Crystal record: La4CuVO8 (Cmmm)

The starting structure is that of LiLa4NiO8 (Cmmm), with Ni replaced by V, and Li replaced by Cu.

Method
VASP relaxed the atoms and the lattice in PBE+U, with PBE PAW potentials (O, V_pv, Cu, La), a 520 eV cutoff, Gaussian smearing of 0.05 eV, U = 3.25 eV on V d and 5×5×4 k-points along the computed cell's own vectors. r2SCAN was run once at that geometry, with no U, from the same starting spins. The spins are collinear and spin–orbit coupling is left out, so no moment has an orbital part. An atom's moment is the part within a sphere round it, so the atoms' moments needn't add up to the cell's. In a test, such moments on V to Ni lay typically 0.2 to 0.4 μB from measured ordered moments. In a test, a search of spin orders like the one below ended with antiparallel spins for three in four known antiferromagnets, and with parallel ones for seven in eight ferromagnets.

Computing times, on virtual CPUs of a shared server
Method | k-points | Work | Runs | Total CPU time
PBE+U (VASP) | 5×5×4 | 1 cell of 14 atoms, relaxed | 7 | 7.3 h
r2SCAN (VASP) | 5×5×4 | 1 cell of 14 atoms, fixed geometry | 1 | 46 min
A total includes any relaxation, mostly from another method's geometry, and further runs for band edges, spin states, other properties or references, whose cells and meshes can differ.

A machine-learned potential finds that the relaxed structure, once disturbed, distorts and gains about 31 meV per atom or more. In a metal, r2SCAN tends to overstate moments. The PBE+U formation energy is against the pure elements, each relaxed by the same method but with no U on V. It includes the fitted corrections of Wang et al. (2021) that the Materials Project uses: −0.687 eV for each O and −1.700 eV for each V. In a test on known compounds, such values lay typically 0.05 eV per atom from measured enthalpies, and over 0.18 in one case of ten. It doesn't show whether the crystal is stable against other compounds.

Results
Property | Method and value
Net spin moment of the 14-atom cell | PBE+U gives 2.14 μB, r2SCAN gives 2.12 μB
Formation energy | PBE+U gives −3.133 eV/atom
Volume | PBE+U gives 14.12 Å³ per atom

In PBE+U the state given has parallel spins, and no gap or one of under 0.1 eV. Its spins started with sizes of 3 μB on V and 1 μB on Cu. The crystal was first relaxed from a start with parallel spins, and two other patterns of signs were then tried at that geometry. The first state is the one given. The nearest other had antiparallel spins that cancel, and lay within 1 meV per atom of V of it, above or below. So small a difference leaves the true order open. The relaxation kept the symmetry of the atoms and their starting spins. Any distortions of under 0.02 Å were then averaged out.

Structure
The crystal is orthorhombic, Cmmm (No. 65), with a = 5.543 Å, b = 12.720 Å, c = 5.608 Å. These and the sites are of the conventional cell, and the computed one has 14 atoms.

Element | Site | Position | Spin moment in PBE+U (μB) | Spin moment in r2SCAN (μB)
O | 4j | 0, 0.1741, 1/2 | 0.00 | 0.00
O | 4i | 0, 0.3106, 0 | 0.00 | 0.00
O | 8o | 0.2499, 0, 0.2581 | 0.01 | 0.01
V | 2d | 0, 0, 1/2 | 1.81 | 1.73
Cu | 2b | 0, 1/2, 0 | 0.10 | 0.08
La | 4j | 0, 0.3608, 1/2 | 0.01 | 0.02
La | 4i | 0, 0.1373, 0 | 0.01 | 0.01